Relaxed structures: BPO4

In BPO4, every B atom was replaced by Al or Ga. Each began in the structure of BPO4, and the atoms and the lattice relaxed within its symmetry.

BPO4 (I-4), relaxed in WC (GPAW):
{"group": "I-4", "cell": {"a": 4.391, "c": 6.679}, "sites": [["B", "2c", 0, 0.5, 0.25], ["O", "8g", 0.138, 0.7401, 0.1273], ["P", "2a", 0, 0, 0]]}

AlPO4 (I-4), relaxed in WC (GPAW):
{"group": "I-4", "cell": {"a": 5.057, "c": 7.437}, "sites": [["Al", "2c", 0, 0.5, 0.25], ["O", "8g", 0.0987, 0.7694, 0.1178], ["P", "2a", 0, 0, 0]]}

GaPO4 (I-4), relaxed in WC (GPAW):
{"group": "I-4", "cell": {"a": 4.954, "c": 7.465}, "sites": [["Ga", "2c", 0, 0.5, 0.25], ["O", "8g", 0.1443, 0.7824, 0.1148], ["P", "2a", 0, 0, 0]]}

GaPO4 (I-4), relaxed in LDA (CP2K):
{"group": "I-4", "cell": {"a": 4.773, "c": 7.383}, "sites": [["Ga", "2c", 0, 0.5, 0.25], ["O", "8g", 0.1537, 0.7808, 0.1153], ["P", "2a", 0, 0, 0]]}
